Relaxed structures: Sc3ZrO

In Sc3ZrO, a fraction x of the Zr atoms was replaced by Hf. Every composition used one cell of 10 atoms with 2 of these sites, and the atoms and the lattice relaxed.

Sc3ZrO (Cm), relaxed in PBEsol (our DFT code):
{"group": "Cm", "cell": {"a": 10.178, "b": 6.417, "c": 5.651, "beta": 90.03}, "sites": [["O", "2a", 0.1316, 0, 0.6913], ["O", "2a", 0.3715, 0.5, 0.6891], ["Sc", "2a", 0.0001, 0, 0.0004], ["Sc", "2a", 0.2457, 0, 0.3622], ["Sc", "4b", 0.0016, 0.2469, 0.5356], ["Sc", "4b", 0.2518, 0.2527, 0.838], ["Zr", "2a", 0.002, 0.5, 0.0439], ["Zr", "2a", 0.2529, 0.5, 0.3508]]}

Sc3ZrO (Cm), relaxed in optPBE-vdW (VASP):
{"group": "Cm", "cell": {"a": 10.329, "b": 6.505, "c": 5.718, "beta": 90.03}, "sites": [["O", "2a", 0.1318, 0, 0.3081], ["O", "2a", 0.3715, 0.5, 0.3107], ["Sc", "2a", 0, 0, 0.9988], ["Sc", "2a", 0.2459, 0, 0.6383], ["Sc", "4b", 0.0017, 0.248, 0.4658], ["Sc", "4b", 0.2518, 0.2529, 0.161], ["Zr", "2a", 0.0018, 0.5, 0.9558], ["Zr", "2a", 0.2526, 0.5, 0.6497]]}

Sc3ZrO (Cm), relaxed in HSE06 (our DFT code):
{"group": "Cm", "cell": {"a": 10.358, "b": 6.501, "c": 5.727, "beta": 90.08}, "sites": [["O", "2a", 0.1302, 0, 0.3106], ["O", "2a", 0.3729, 0.5, 0.312], ["Sc", "2a", 0.244, 0, 0.6321], ["Sc", "2a", 0.4988, 0.5, 0.0076], ["Sc", "4b", 0.0016, 0.2475, 0.463], ["Sc", "4b", 0.2516, 0.2548, 0.1633], ["Zr", "2a", 0.0056, 0.5, 0.9546], ["Zr", "2a", 0.2527, 0.5, 0.6456]]}

Sc6HfZrO2 (Cm), relaxed in PBEsol (our DFT code):
{"group": "Cm", "cell": {"a": 10.167, "b": 6.413, "c": 5.627, "beta": 90.05}, "sites": [["Hf", "2a", 0.0024, 0.5, 0.0406], ["O", "2a", 0.1315, 0, 0.6912], ["O", "2a", 0.3715, 0.5, 0.6889], ["Sc", "2a", 0.0001, 0, 0.0005], ["Sc", "2a", 0.247, 0, 0.363], ["Sc", "4b", 0.0017, 0.2471, 0.5344], ["Sc", "4b", 0.2517, 0.2529, 0.8402], ["Zr", "2a", 0.2514, 0.5, 0.3514]]}

Sc6HfZrO2 (Cm), relaxed in optPBE-vdW (VASP):
{"group": "Cm", "cell": {"a": 10.316, "b": 6.501, "c": 5.692, "beta": 90.01}, "sites": [["Hf", "2a", 0.0023, 0.5, 0.9593], ["O", "2a", 0.1318, 0, 0.3081], ["O", "2a", 0.3715, 0.5, 0.3109], ["Sc", "2a", 0, 0, 0.9988], ["Sc", "2a", 0.2472, 0, 0.6371], ["Sc", "4b", 0.0018, 0.2482, 0.4671], ["Sc", "4b", 0.2517, 0.2531, 0.1588], ["Zr", "2a", 0.2509, 0.5, 0.649]]}

Sc6HfZrO2 (Cm), relaxed in HSE06 (our DFT code):
{"group": "Cm", "cell": {"a": 10.353, "b": 6.497, "c": 5.703, "beta": 90.1}, "sites": [["Hf", "2a", 0.0054, 0.5, 0.957], ["O", "2a", 0.1301, 0, 0.3097], ["O", "2a", 0.3731, 0.5, 0.3128], ["Sc", "2a", 0.2453, 0, 0.6306], ["Sc", "2a", 0.4985, 0.5, 0.0075], ["Sc", "4b", 0.0019, 0.2478, 0.464], ["Sc", "4b", 0.2515, 0.2554, 0.1617], ["Zr", "2a", 0.2515, 0.5, 0.6459]]}

Sc3HfO (Cm), relaxed in PBEsol (our DFT code):
{"group": "Cm", "cell": {"a": 10.15, "b": 6.418, "c": 5.598, "beta": 90.05}, "sites": [["Hf", "2a", 0.0035, 0.5, 0.0408], ["Hf", "2a", 0.2511, 0.5, 0.3533], ["O", "2a", 0.1314, 0, 0.692], ["O", "2a", 0.3708, 0.5, 0.6853], ["Sc", "2a", 0.2473, 0, 0.3633], ["Sc", "2a", 0.4989, 0.5, 0.9995], ["Sc", "4b", 0.0026, 0.2478, 0.5324], ["Sc", "4b", 0.2512, 0.2528, 0.843]]}

Sc3HfO (Cm), relaxed in HSE06 (our DFT code):
{"group": "Cm", "cell": {"a": 10.34, "b": 6.505, "c": 5.673, "beta": 90.15}, "sites": [["Hf", "2a", 0.0063, 0.5, 0.9567], ["Hf", "2a", 0.2507, 0.5, 0.6432], ["O", "2a", 0.13, 0, 0.3092], ["O", "2a", 0.3724, 0.5, 0.3167], ["Sc", "2a", 0.2459, 0, 0.6297], ["Sc", "2a", 0.4973, 0.5, 0.0099], ["Sc", "4b", 0.0033, 0.2491, 0.4665], ["Sc", "4b", 0.2507, 0.2549, 0.1583]]}
